Relaxed structures: CdBr2

In CdBr2, every Br atom was replaced by Cl or I. Each began in the structure of CdBr2, and the atoms and the lattice relaxed within its symmetry.

CdCl2 (R-3m), held on the lattice of CdBr2, relaxed in PBE+D3(BJ) (VASP):
{"group": "R-3m", "cell": {"a": 4.001, "c": 18.86}, "sites": [["Cd", "3a", 0, 0, 0], ["Cl", "6c", 0, 0, 0.2597]]}
